Crystal record: Sn4Ge4Se5Te3 (Pm)

The starting structure is that of GeSe (Pnma), with 1/2 of the Ge replaced by Sn and 3/8 of the Se replaced by Te in one ordered arrangement.

The geometry is from r2SCAN+rVV10 (VASP, 500 eV cutoff) under symmetry constraints. Single-point runs followed with the hybrid HSE06 (VASP) and MS1 (VASP). Values from rev-vdW-DF2 (VASP) follow a separate relaxation.

Computing times, on virtual CPUs of a shared Intel Xeon server
Method | k-points | One run
r2SCAN+rVV10 (VASP) | 3×6×2 | 3.6 min on 12 CPUs
rev-vdW-DF2 (VASP) | 3×6×2 | 3.5 min on 4 CPUs
r2SCAN-L (VASP) | 3×6×2 | 4.2 min on 4 CPUs
TPSS (VASP) | 3×6×2 | 8.2 min on 1 CPU
MS1 (VASP) | 3×6×2 | 5.4 min on 4 CPUs
HSE06 (VASP) | 2×4×1 | 3.4 min on 16 CPUs
One run is the wall time to compute the 16-atom cell from scratch, at fixed geometry with those k-points, plus any analysis of its bands, orbitals and charges, which differs between methods.

Spin-orbit coupling is left out of the properties listed below, though the crystal holds Te. MS1 is a meta-GGA “made simple”, with one fitted parameter. MS1 typically makes a semiconductor's gap 0.6 eV too narrow.

The crystal is monoclinic (Pm). Its primitive cell in extended XYZ format, in Å:
16
Lattice="9.2276 0 0.0581 0 4.0938 0 0.0694 0 11.6405" pbc="T T T"
Ge 0.36 2.047 1.673
Ge 4.104 0 10.016
Ge 8.873 0 10.166
Ge 7.539 0 4.429
Se 2.469 2.047 9.888
Se 9.249 0 7.656
Se 4.703 2.047 4.212
Se 4.623 0 7.526
Se 9.188 2.047 4.252
Sn 2.888 0 4.573
Sn 1.844 2.047 7.221
Sn 4.998 2.047 1.469
Sn 6.46 2.047 7.111
Te 2.224 0 1.678
Te 7.001 2.047 10.035
Te 7.081 0 1.742

Property | r2SCAN+rVV10 | HSE06 | rev-vdW-DF2 | MS1
Band gap (eV) | 0.70 | 0.98 | 0.39 | 0.60
Formation energy (eV/atom) | −0.247 | n/a | −0.273 | n/a
Volume per atom (Å³) | 27.48 | n/a | 27.45 | n/a
Harmonic-mean electron mass (m_e) | 0.230 | n/a | n/a | 0.221
Harmonic-mean hole mass (m_e) | 0.35 | n/a | 0.29 | 0.35

In r2SCAN+rVV10 the gap is nearly direct; the conduction edge is mainly Sn p and Ge p.